Relaxed structures: MgCd5S2Te4

One point defect at a time was put into MgCd5S2Te4: S vacancy (next to 2 Cd and 2 Mg); Te vacancy (site 3 of 4); Mg interstitial. The perfect cell has 24 atoms. Its lattice was held, and the atoms relaxed.

MgCd5S2Te4 (Cm), relaxed in HSE06:
{"group": "Cm", "cell": {"a": 23.212, "b": 4.452, "c": 7.741, "beta": 109.43}, "sites": [["Cd", "2a", 0.0027, 0.5, 0.5283], ["Cd", "2a", 0.1566, 0.5, 0.9877], ["Cd", "2a", 0.1657, 0, 0.5052], ["Cd", "2a", 0.3364, 0.5, 0.5214], ["Cd", "2a", 0.496, 0.5, 0.9774], ["Mg", "2a", 0.343, 0, 0.9803], ["S", "2a", 0.0377, 0.5, 0.8785], ["S", "2a", 0.3765, 0.5, 0.8776], ["Te", "2a", 0.0387, 0, 0.3678], ["Te", "2a", 0.2084, 0.5, 0.3722], ["Te", "2a", 0.2127, 0, 0.8849], ["Te", "2a", 0.3755, 0, 0.3687]]}

MgCd5S2Te4 (started in Cm), relaxed in PBEsol:
24
Lattice="0 8.8305 0 2.5553 -4.4152 -7.2202 -8.9339 -2.2076 -7.2168" pbc="T T T"
Cd -6.354 -2.207 -14.268
Cd -6.354 2.208 -14.268
Cd -3.843 -2.207 -10.972
Cd -3.843 2.209 -10.972
Te -1.274 -2.208 -9.915
Te -5.13 0.001 -9.876
Te -1.274 2.207 -9.915
Te -5.13 4.416 -9.876
Cd -1.063 -2.207 -7.135
Mg -5.394 0 -7.056
Cd -1.063 2.208 -7.135
Mg -5.394 4.415 -7.056
Te -2.617 0 -6.407
Te -2.617 4.416 -6.407
S 1.379 -2.208 -6.349
S -6.428 2.208 -6.318
S 1.379 2.208 -6.349
S -6.428 6.623 -6.318
Cd 1.287 -2.208 -3.819
Cd 1.287 2.207 -3.819
Cd -2.508 0 -3.66
Cd -2.508 4.415 -3.66
Te 0.056 -0.001 -2.653
Te 0.056 4.415 -2.653

MgCd5S2Te4 (started in Cm), relaxed in r2SCAN:
24
Lattice="0 8.899 0 2.574 -4.4495 -7.2923 -9.0236 -2.2248 -7.2975" pbc="T T T"
Cd -6.415 -2.225 -14.418
Cd -6.415 2.225 -14.418
Cd -3.887 -2.224 -11.101
Cd -3.887 2.225 -11.101
Te -1.304 -2.225 -10.007
Te -5.188 0 -9.987
Te -1.304 2.224 -10.007
Te -5.188 4.45 -9.987
Cd -1.085 -2.224 -7.2
Mg -5.436 0 -7.151
Cd -1.085 2.225 -7.2
Mg -5.436 4.449 -7.151
Te -2.657 0 -6.458
Te -2.657 4.45 -6.458
S -6.472 -2.225 -6.407
S 1.39 -2.225 -6.409
S -6.472 2.225 -6.407
S 1.39 2.225 -6.409
Cd 1.293 -2.225 -3.854
Cd 1.293 2.224 -3.854
Cd -2.542 0 -3.687
Cd -2.542 4.449 -3.687
Te 0.047 0 -2.679
Te 0.047 4.449 -2.679

A neutral S vacancy (next to 2 Cd and 2 Mg) in MgCd5S2Te4 (Cm), 24-atom cell, relaxed in HSE06:
23
Lattice="0 8.9037 0 2.5773 -4.4519 -7.2995 -9.0287 -2.2259 -7.3024" pbc="T T T"
Cd -6.057 -2.255 -14.045
Cd -4.261 -2.262 -11.808
Cd -3.853 2.234 -11.002
Te -1.648 -2.244 -10.152
Te -5.246 -4.416 -10.074
Te -5.173 -0.062 -10.08
Te -1.251 2.24 -10.015
Mg -5.164 -0.395 -7.35
Mg -5.1 4.938 -7.364
Cd -1.054 -2.24 -7.332
Cd -1.017 2.242 -7.226
Cd 2.499 4.449 -7.119
S 1.338 -2.265 -6.357
S -6.479 -2.207 -6.374
Te -2.579 -0.001 -6.434
S 1.386 2.252 -6.319
Te -2.568 4.459 -6.346
Cd 1.23 2.322 -3.771
Cd 1.137 6.578 -3.803
Cd -2.588 0.115 -3.628
Cd -2.57 4.333 -3.515
Te 0.022 0.016 -2.665
Te -0.001 4.429 -2.393

A neutral S vacancy (next to 2 Cd and 2 Mg) in MgCd5S2Te4 (Cm), 24-atom cell, relaxed in PBEsol:
23
Lattice="0 8.8305 0 2.5553 -4.4152 -7.2202 -8.9339 -2.2076 -7.2168" pbc="T T T"
Cd -5.985 -2.321 -13.918
Cd -4.148 -2.375 -11.715
Cd -3.831 2.121 -10.843
Te -1.641 -2.248 -10.054
Te -5.187 4.403 -9.97
Te -5.075 -0.19 -9.911
Te -1.222 2.209 -9.914
Mg -4.884 5.244 -7.371
Cd -1.059 -2.189 -7.244
Mg -5.427 -0.002 -7.083
Cd -0.974 2.166 -7.146
Cd 2.489 4.38 -7.03
Te -2.651 0.017 -6.409
S 1.326 -2.252 -6.293
S -6.461 -2.092 -6.25
S 1.432 2.149 -6.27
Te -2.468 4.413 -6.277
Cd 1.114 6.511 -3.755
Cd 1.292 2.249 -3.74
Cd -2.557 0.103 -3.634
Cd -2.54 4.279 -3.475
Te 0.014 -0.002 -2.636
Te 0.026 4.334 -2.384

A neutral S vacancy (next to 2 Cd and 2 Mg) in MgCd5S2Te4 (Cm), 24-atom cell, relaxed in r2SCAN:
23
Lattice="0 8.899 0 2.574 -4.4495 -7.2923 -9.0236 -2.2248 -7.2975" pbc="T T T"
Cd -6.048 -2.263 -14.016
Cd -4.257 -2.275 -11.813
Cd -3.858 2.228 -10.989
Te -1.662 -2.247 -10.153
Te -5.255 -4.419 -10.064
Te -5.171 -0.073 -10.07
Te -1.249 2.24 -10.016
Mg -5.089 4.951 -7.357
Cd -1.051 -2.235 -7.337
Mg -5.192 -0.351 -7.325
Cd -1.004 2.236 -7.227
Cd 2.503 4.444 -7.106
S 1.339 -2.259 -6.353
S -6.479 -2.197 -6.365
Te -2.583 0.003 -6.437
S 1.398 2.237 -6.316
Te -2.554 4.454 -6.343
Cd 1.23 2.328 -3.769
Cd 1.121 6.565 -3.8
Cd -2.58 0.121 -3.631
Cd -2.57 4.323 -3.512
Te 0.024 0.017 -2.66
Te -0.008 4.421 -2.374

A neutral Te vacancy (site 3 of 4) in MgCd5S2Te4 (Cm), 24-atom cell, relaxed in HSE06:
23
Lattice="0 8.9037 0 2.5773 -4.4519 -7.2995 -9.0287 -2.2259 -7.3024" pbc="T T T"
Cd -6.435 -2.351 -14.425
Cd -6.466 2.301 -14.437
Cd -7.655 -4.529 -11.084
Cd -3.889 2.189 -10.98
Cd -3.716 -2.173 -10.903
Te -1.196 2.174 -10.198
Te -1.154 -1.93 -9.851
Te -5.255 -0.009 -9.94
Te -5.106 4.478 -9.848
Cd -0.805 1.748 -7.49
Mg -5.967 4.471 -7.202
Mg -5.427 0.061 -7.116
Cd -1.358 -2.612 -7.045
Te -2.683 0.038 -6.368
S 1.449 2.175 -6.409
S 1.374 -2.251 -6.334
S -6.514 2.239 -6.283
S -6.525 6.716 -6.318
Cd -2.138 4.97 -4.69
Cd 1.224 2.203 -3.834
Cd -2.638 0.209 -3.551
Te 0.033 -0.061 -2.671
Te -0.058 4.429 -2.714

A neutral Te vacancy (site 3 of 4) in MgCd5S2Te4 (Cm), 24-atom cell, relaxed in PBEsol:
23
Lattice="0 8.8305 0 2.5553 -4.4152 -7.2202 -8.9339 -2.2076 -7.2168" pbc="T T T"
Cd -6.376 -2.328 -14.258
Cd -6.401 2.276 -14.264
Cd -7.574 4.326 -10.947
Cd -3.655 -2.149 -10.78
Cd -3.842 2.172 -10.836
Te -1.159 2.145 -10.111
Te -1.095 -1.86 -9.779
Te -5.199 -0.015 -9.827
Te -5.039 4.452 -9.741
Cd -0.795 1.763 -7.406
Mg -5.911 4.435 -7.101
Cd -1.296 -2.567 -6.977
Mg -5.378 0.049 -7.014
S 1.336 -2.235 -6.267
Te -2.62 0.008 -6.307
S 1.444 2.164 -6.334
S -6.464 2.206 -6.188
S -6.476 6.672 -6.218
Cd -2.128 4.876 -4.691
Cd 1.205 2.187 -3.786
Cd -2.615 0.214 -3.512
Te -0.088 4.391 -2.687
Te 0.031 -0.067 -2.638

A neutral Te vacancy (site 3 of 4) in MgCd5S2Te4 (Cm), 24-atom cell, relaxed in r2SCAN:
23
Lattice="0 8.899 0 2.574 -4.4495 -7.2923 -9.0236 -2.2248 -7.2975" pbc="T T T"
Cd -6.441 -2.346 -14.413
Cd -6.47 2.304 -14.42
Cd -7.643 -4.528 -11.07
Cd -3.892 2.19 -10.966
Cd -3.705 -2.168 -10.896
Te -1.194 2.168 -10.202
Te -5.257 -0.011 -9.931
Te -1.141 -1.917 -9.85
Te -5.094 4.481 -9.828
Cd -0.803 1.753 -7.49
Mg -5.963 4.471 -7.182
Mg -5.429 0.058 -7.103
Cd -1.354 -2.624 -7.035
Te -2.673 0.03 -6.371
S 1.451 2.182 -6.404
S 1.355 -2.245 -6.328
S -6.513 2.234 -6.274
S -6.524 6.72 -6.309
Cd -2.143 4.937 -4.708
Cd 1.218 2.204 -3.83
Cd -2.638 0.209 -3.554
Te 0.03 -0.062 -2.667
Te -0.066 4.431 -2.713

A neutral Mg interstitial in MgCd5S2Te4 (Cm), 24-atom cell, relaxed in HSE06:
25
Lattice="0 8.9037 0 2.5773 -4.4519 -7.2995 -9.0287 -2.2259 -7.3024" pbc="T T T"
S -6.207 -4.416 -13.942
Cd -4.144 2.169 -11.09
Cd -4.175 -2.166 -10.832
Te -5.502 4.421 -10.112
Te -1.525 2.189 -10.03
Te -1.449 -2.22 -9.894
Te -5.475 0.052 -9.8
Cd -8.929 6.467 -7.376
Cd -1.253 2.073 -7.25
Mg -5.481 4.501 -7.316
Mg -6.325 -0.003 -7.02
Cd -0.764 -2.062 -6.655
Te -3.095 -0.044 -6.497
S 1.246 2.193 -6.513
Te -2.747 4.427 -6.518
S -6.528 6.455 -6.35
S -6.423 2.471 -6.204
Mg -4.133 2.256 -5.441
Cd 1.114 -2.154 -4.566
Cd 1.143 2.198 -3.914
Cd -2.701 -0.066 -3.677
Cd -2.646 4.49 -3.663
Te 0.014 4.588 -2.963
Te -0.056 -0.112 -2.894
Cd -0.134 4.587 -0.147

A neutral Mg interstitial in MgCd5S2Te4 (Cm), 24-atom cell, relaxed in PBEsol:
25
Lattice="0 8.8305 0 2.5553 -4.4152 -7.2202 -8.9339 -2.2076 -7.2168" pbc="T T T"
S -6.167 -4.392 -13.804
Cd -4.096 2.14 -10.963
Cd -4.103 -2.143 -10.703
Te -5.449 4.387 -10.035
Te -1.505 2.156 -9.917
Te -1.415 -2.207 -9.723
Te -5.411 0.048 -9.677
Mg -5.411 4.463 -7.253
Cd -8.854 6.394 -7.293
Cd -1.258 2.036 -7.155
Mg -6.248 -0.001 -6.908
Cd -0.734 -2.007 -6.614
Te -3.09 -0.078 -6.437
S 1.22 2.177 -6.439
Te -2.677 4.414 -6.45
S -6.473 6.395 -6.271
S -6.401 2.466 -6.13
Mg -4.083 2.249 -5.363
Cd 1.102 -2.13 -4.545
Cd 1.131 2.182 -3.87
Cd -2.687 -0.064 -3.638
Cd -2.603 4.434 -3.613
Te -0.053 -0.123 -2.879
Te 0.043 4.572 -2.932
Cd -0.092 4.577 -0.125

A neutral Mg interstitial in MgCd5S2Te4 (Cm), 24-atom cell, relaxed in r2SCAN:
25
Lattice="0 8.899 0 2.574 -4.4495 -7.2923 -9.0236 -2.2248 -7.2975" pbc="T T T"
S -6.199 -4.419 -13.956
Cd -4.151 2.17 -11.093
Cd -4.18 -2.164 -10.826
Te -5.517 4.42 -10.125
Te -1.54 2.183 -10.007
Te -1.453 -2.217 -9.865
Te -5.473 0.055 -9.791
Cd -8.927 6.453 -7.364
Mg -5.465 4.495 -7.328
Cd -1.25 2.056 -7.227
Mg -6.31 -0.007 -7.011
Cd -0.768 -2.056 -6.682
Te -3.1 -0.058 -6.475
S 1.245 2.194 -6.493
Te -2.733 4.428 -6.505
S -6.512 6.443 -6.354
S -6.417 2.476 -6.207
Mg -4.126 2.26 -5.424
Cd 1.086 -2.145 -4.618
Cd 1.128 2.202 -3.894
Cd -2.704 -0.071 -3.653
Cd -2.64 4.491 -3.646
Te 0.02 4.605 -2.956
Te -0.056 -0.121 -2.89
Cd -0.11 4.599 -0.133
